Computed properties of CaHe2ZrF6 (Fm-3m)

The starting structure is a calculated one from the Open Quantum Materials Database.

Method
HSE06: hybrid DFT, gave the structure
r2SCAN: meta-GGA DFT, relaxed for itself
PET-MAD-S 1.6+D3(BJ): machine-learned potential, relaxed for itself

Computing times, on virtual CPUs of a shared AMD EPYC server
Method | k-points | One run
HSE06 | 5×5×5 | 1.9 min on 4 CPUs
r2SCAN | 5×5×5 | 37 s on 1 CPU
r2SCAN+D3(BJ)-ATM | 5×5×5 | 13 s on 1 CPU
HSE12 | 3×3×3 | 57 s on 1 CPU
PET-MAD-S 1.6+D3(BJ) | n/a | under 1 s on 1 CPU
One run is the wall time to compute the 10-atom cell from scratch, at fixed geometry with those k-points, plus any analysis of its bands, orbitals and charges, which differs between methods.

Structure
The crystal is cubic, Fm-3m (No. 225), with a = 8.562 Å. Its sites are He 8c (1/4, 1/4, 1/4); F 24e (0, 0, 0.265); Ca 4a (0, 0, 0); Zr 4b (0, 0, 1/2). Ca has 6 F at 2.27 Å.

Properties
Property | Method and value
Band gap (eV) | HSE06 gives 9.31, r2SCAN gives 7.69
Formation energy (eV/atom) | HSE06 gives −3.219, r2SCAN gives −3.293, PET-MAD-S 1.6+D3(BJ) gives −3.242
Volume per atom (Å³) | HSE06 gives 15.69, r2SCAN gives 15.56, PET-MAD-S 1.6+D3(BJ) gives 15.73
Bulk modulus (GPa) | PET-MAD-S 1.6+D3(BJ) gives 54
Shear modulus (GPa) | PET-MAD-S 1.6+D3(BJ) gives 15
Debye temperature from elasticity (K) | PET-MAD-S 1.6+D3(BJ) gives 317

In HSE06 the gap is direct. PBEsol in a DFT program disagrees on the Debye temperature from elasticity, giving 400 K.

Stability
At 0 K, PBEsol in a DFT program finds no imaginary vibration at the zone centre, though PET-MAD-S 1.6+D3(BJ) finds a vibration that is very soft or unstable.